Relaxed structures: Mg2STe

One point defect at a time was put into Mg2STe: Mg vacancy (next to 1 S and 3 Te); Mg vacancy (next to 3 S and 1 Te); S vacancy. The perfect cell has 64 atoms. Its lattice was held, and the atoms relaxed.

Mg2STe (R3m), relaxed in r2SCAN+D3(BJ):
{"group": "R3m", "cell": {"a": 4.249, "c": 21.014}, "sites": [["Mg", "3a", 0, 0, 0.5193], ["Mg", "3a", 0, 0, 0.9997], ["S", "3a", 0, 0, 0.8838], ["Te", "3a", 0, 0, 0.3874]]}

A neutral Mg vacancy (next to 1 S and 3 Te) in Mg2STe (R3m), 64-atom cell, spin-polarized, relaxed in r2SCAN:
{"group": "R3m", "cell": {"a": 17.097, "c": 21.13}, "sites": [["Mg", "3a", 0, 0, 0.5196], ["Mg", "9b", 0.0007, 0.5004, 0.5202], ["Mg", "9b", 0.0024, 0.5012, 0.9999], ["Mg", "9b", 0.0822, 0.1644, 0.1858], ["Mg", "9b", 0.0834, 0.1669, 0.6657], ["Mg", "9b", 0.1588, 0.0794, 0.8521], ["Mg", "9b", 0.1679, 0.0839, 0.3343], ["Mg", "18c", 0.0001, 0.2519, 0.5198], ["Mg", "18c", 0.0916, 0.4242, 0.6662], ["S", "3a", 0, 0, 0.8824], ["S", "9b", 0.0025, 0.5013, 0.8836], ["S", "9b", 0.0839, 0.1678, 0.5496], ["S", "9b", 0.1672, 0.0836, 0.2186], ["S", "18c", 0.0002, 0.2484, 0.8842], ["Te", "3a", 0, 0, 0.3875], ["Te", "9b", 0.0705, 0.141, 0.0531], ["Te", "9b", 0.167, 0.3339, 0.7214], ["Te", "9b", 0.1683, 0.0841, 0.7188], ["Te", "18c", 0.0816, 0.4109, 0.0538]]}

A neutral Mg vacancy (next to 1 S and 3 Te) in Mg2STe (R3m), 64-atom cell, spin-polarized, relaxed in PBEsol (doubtful):
{"group": "R3m", "cell": {"a": 17.025, "c": 21.068}, "sites": [["Mg", "3a", 0, 0, 0.5202], ["Mg", "9b", 0.0004, 0.5002, 0.5206], ["Mg", "9b", 0.0023, 0.5012, 0.9993], ["Mg", "9b", 0.0826, 0.1651, 0.1836], ["Mg", "9b", 0.0834, 0.1669, 0.6656], ["Mg", "9b", 0.1588, 0.0794, 0.8536], ["Mg", "9b", 0.1674, 0.0837, 0.3332], ["Mg", "18c", 0.0002, 0.2518, 0.5205], ["Mg", "18c", 0.0014, 0.242, 0.9998], ["S", "3a", 0, 0, 0.8849], ["S", "9b", 0.002, 0.501, 0.8831], ["S", "9b", 0.0838, 0.1676, 0.5496], ["S", "9b", 0.167, 0.0835, 0.2175], ["S", "18c", 0.0003, 0.2486, 0.884], ["Te", "3a", 0, 0, 0.388], ["Te", "9b", 0.069, 0.1381, 0.0519], ["Te", "9b", 0.1675, 0.3349, 0.7215], ["Te", "9b", 0.1684, 0.0842, 0.72], ["Te", "18c", 0.082, 0.4116, 0.0543]]}

A neutral Mg vacancy (next to 1 S and 3 Te) in Mg2STe (R3m), 64-atom cell, spin-polarized, relaxed in r2SCAN+D3(BJ):
{"group": "R3m", "cell": {"a": 16.994, "c": 21.014}, "sites": [["Mg", "3a", 0, 0, 0.5198], ["Mg", "9b", 0.0007, 0.5003, 0.5204], ["Mg", "9b", 0.0026, 0.5013, 0.9998], ["Mg", "9b", 0.0822, 0.1645, 0.1855], ["Mg", "9b", 0.0835, 0.1669, 0.6656], ["Mg", "9b", 0.1588, 0.0794, 0.8525], ["Mg", "9b", 0.1678, 0.0839, 0.3341], ["Mg", "18c", 0.0001, 0.2518, 0.5199], ["Mg", "18c", 0.0918, 0.4246, 0.6662], ["S", "3a", 0, 0, 0.8839], ["S", "9b", 0.0025, 0.5013, 0.8834], ["S", "9b", 0.0839, 0.1678, 0.5495], ["S", "9b", 0.1672, 0.0836, 0.2183], ["S", "18c", 0.0002, 0.2484, 0.884], ["Te", "3a", 0, 0, 0.3877], ["Te", "9b", 0.0699, 0.1399, 0.0528], ["Te", "9b", 0.167, 0.334, 0.7216], ["Te", "9b", 0.1682, 0.0841, 0.7192], ["Te", "18c", 0.0815, 0.4107, 0.0539]]}

A neutral Mg vacancy (next to 3 S and 1 Te) in Mg2STe (R3m), 64-atom cell, relaxed in r2SCAN:
{"group": "R3m", "cell": {"a": 17.097, "c": 21.13}, "sites": [["Mg", "3a", 0, 0, 0.7485], ["Mg", "9b", 0.0835, 0.1669, 0.9367], ["Mg", "9b", 0.0844, 0.1689, 0.4119], ["Mg", "9b", 0.1568, 0.0784, 0.0839], ["Mg", "9b", 0.1665, 0.0833, 0.6021], ["Mg", "9b", 0.1671, 0.3342, 0.0805], ["Mg", "9b", 0.1675, 0.3351, 0.6053], ["Mg", "18c", 0.0033, 0.2533, 0.27], ["Mg", "18c", 0.0839, 0.4163, 0.4151], ["S", "3a", 0, 0, 0.6333], ["S", "9b", 0.0008, 0.5004, 0.6322], ["S", "9b", 0.0943, 0.1887, 0.3014], ["S", "9b", 0.1645, 0.0823, 0.9683], ["S", "18c", 0.0029, 0.2492, 0.6336], ["Te", "3a", 0, 0, 0.1526], ["Te", "9b", 0.0834, 0.1667, 0.8043], ["Te", "9b", 0.1654, 0.0827, 0.4698], ["Te", "9b", 0.1669, 0.3339, 0.4735], ["Te", "18c", 0.0843, 0.4174, 0.8029]]}

A neutral Mg vacancy (next to 3 S and 1 Te) in Mg2STe (R3m), 64-atom cell, relaxed in PBEsol:
{"group": "R3m", "cell": {"a": 17.025, "c": 21.068}, "sites": [["Mg", "3a", 0, 0, 0.7483], ["Mg", "9b", 0.0835, 0.1671, 0.937], ["Mg", "9b", 0.0844, 0.1687, 0.4111], ["Mg", "9b", 0.1546, 0.0773, 0.0842], ["Mg", "9b", 0.1666, 0.0833, 0.6023], ["Mg", "9b", 0.1672, 0.3343, 0.0804], ["Mg", "9b", 0.1677, 0.3355, 0.606], ["Mg", "18c", 0.0032, 0.2531, 0.2701], ["Mg", "18c", 0.0839, 0.4159, 0.4149], ["S", "3a", 0, 0, 0.6329], ["S", "9b", 0.0004, 0.5002, 0.6317], ["S", "9b", 0.0928, 0.1856, 0.3], ["S", "9b", 0.1641, 0.0821, 0.9683], ["S", "18c", 0.0026, 0.2492, 0.6332], ["Te", "3a", 0, 0, 0.156], ["Te", "9b", 0.0002, 0.5001, 0.1406], ["Te", "9b", 0.0835, 0.1669, 0.8045], ["Te", "9b", 0.1651, 0.0825, 0.4701], ["Te", "18c", 0.0848, 0.4177, 0.8031]]}

A neutral Mg vacancy (next to 3 S and 1 Te) in Mg2STe (R3m), 64-atom cell, relaxed in r2SCAN+D3(BJ):
{"group": "R3m", "cell": {"a": 16.994, "c": 21.014}, "sites": [["Mg", "3a", 0, 0, 0.7485], ["Mg", "9b", 0.0835, 0.1669, 0.9369], ["Mg", "9b", 0.0841, 0.1682, 0.4114], ["Mg", "9b", 0.1556, 0.0778, 0.0844], ["Mg", "9b", 0.1666, 0.0833, 0.6023], ["Mg", "9b", 0.1672, 0.3344, 0.0805], ["Mg", "9b", 0.1677, 0.3353, 0.6055], ["Mg", "18c", 0.003, 0.2527, 0.2699], ["Mg", "18c", 0.0839, 0.4161, 0.415], ["S", "3a", 0, 0, 0.6332], ["S", "9b", 0.0006, 0.5003, 0.632], ["S", "9b", 0.093, 0.186, 0.3005], ["S", "9b", 0.1642, 0.0821, 0.9685], ["S", "18c", 0.0026, 0.2493, 0.6334], ["Te", "3a", 0, 0, 0.155], ["Te", "9b", 0.0001, 0.5, 0.1402], ["Te", "9b", 0.0834, 0.1668, 0.8044], ["Te", "9b", 0.1653, 0.0826, 0.4701], ["Te", "18c", 0.0844, 0.4174, 0.8029]]}

A neutral S vacancy in Mg2STe (R3m), 64-atom cell, relaxed in r2SCAN:
{"group": "R3m", "cell": {"a": 17.097, "c": 21.13}, "sites": [["Mg", "3a", 0, 0, 0.0197], ["Mg", "3a", 0, 0, 0.4776], ["Mg", "9b", 0.0829, 0.1658, 0.6829], ["Mg", "9b", 0.0833, 0.1667, 0.1679], ["Mg", "9b", 0.1661, 0.0831, 0.8326], ["Mg", "9b", 0.1667, 0.3335, 0.834], ["Mg", "9b", 0.167, 0.3339, 0.3525], ["Mg", "9b", 0.1724, 0.0862, 0.3551], ["Mg", "18c", 0.0012, 0.2498, 0.5008], ["Mg", "18c", 0.0847, 0.417, 0.6864], ["S", "9b", 0.0008, 0.5004, 0.3844], ["S", "9b", 0.083, 0.166, 0.052], ["S", "9b", 0.1662, 0.0831, 0.7167], ["S", "18c", 0.0002, 0.252, 0.3847], ["Te", "3a", 0, 0, 0.8877], ["Te", "9b", 0.0797, 0.1594, 0.5501], ["Te", "9b", 0.1661, 0.083, 0.2232], ["Te", "9b", 0.1669, 0.3337, 0.2208], ["Te", "18c", 0.0839, 0.4169, 0.5544]]}

A neutral S vacancy in Mg2STe (R3m), 64-atom cell, relaxed in PBEsol:
{"group": "R3m", "cell": {"a": 17.025, "c": 21.068}, "sites": [["Mg", "3a", 0, 0, 0.0199], ["Mg", "3a", 0, 0, 0.4759], ["Mg", "9b", 0.0829, 0.1658, 0.683], ["Mg", "9b", 0.0833, 0.1666, 0.1678], ["Mg", "9b", 0.1662, 0.0831, 0.8322], ["Mg", "9b", 0.1668, 0.3336, 0.8339], ["Mg", "9b", 0.1669, 0.3338, 0.3527], ["Mg", "9b", 0.1711, 0.0856, 0.3559], ["Mg", "18c", 0.0014, 0.2497, 0.5006], ["Mg", "18c", 0.0845, 0.417, 0.6868], ["S", "9b", 0.0009, 0.5004, 0.3841], ["S", "9b", 0.083, 0.166, 0.0517], ["S", "9b", 0.1662, 0.0831, 0.7161], ["S", "18c", 0.0003, 0.2518, 0.3843], ["Te", "3a", 0, 0, 0.8878], ["Te", "9b", 0.079, 0.1579, 0.5501], ["Te", "9b", 0.1659, 0.083, 0.2239], ["Te", "9b", 0.1669, 0.3339, 0.2209], ["Te", "18c", 0.0839, 0.4168, 0.5548]]}

A neutral S vacancy in Mg2STe (R3m), 64-atom cell, relaxed in r2SCAN+D3(BJ):
{"group": "R3m", "cell": {"a": 16.994, "c": 21.014}, "sites": [["Mg", "3a", 0, 0, 0.0197], ["Mg", "3a", 0, 0, 0.4771], ["Mg", "9b", 0.0829, 0.1658, 0.6829], ["Mg", "9b", 0.0833, 0.1665, 0.1678], ["Mg", "9b", 0.1662, 0.0831, 0.8324], ["Mg", "9b", 0.1668, 0.3336, 0.8339], ["Mg", "9b", 0.1669, 0.3338, 0.3526], ["Mg", "9b", 0.17, 0.085, 0.3556], ["Mg", "18c", 0.0012, 0.2498, 0.5006], ["Mg", "18c", 0.0843, 0.417, 0.6865], ["S", "9b", 0.0008, 0.5004, 0.3842], ["S", "9b", 0.083, 0.1661, 0.0518], ["S", "9b", 0.1663, 0.0831, 0.7164], ["S", "18c", 0.0002, 0.2515, 0.3845], ["Te", "3a", 0, 0, 0.8877], ["Te", "9b", 0.0795, 0.1591, 0.5501], ["Te", "9b", 0.1659, 0.083, 0.2237], ["Te", "9b", 0.1668, 0.3337, 0.2209], ["Te", "18c", 0.0839, 0.4168, 0.5546]]}
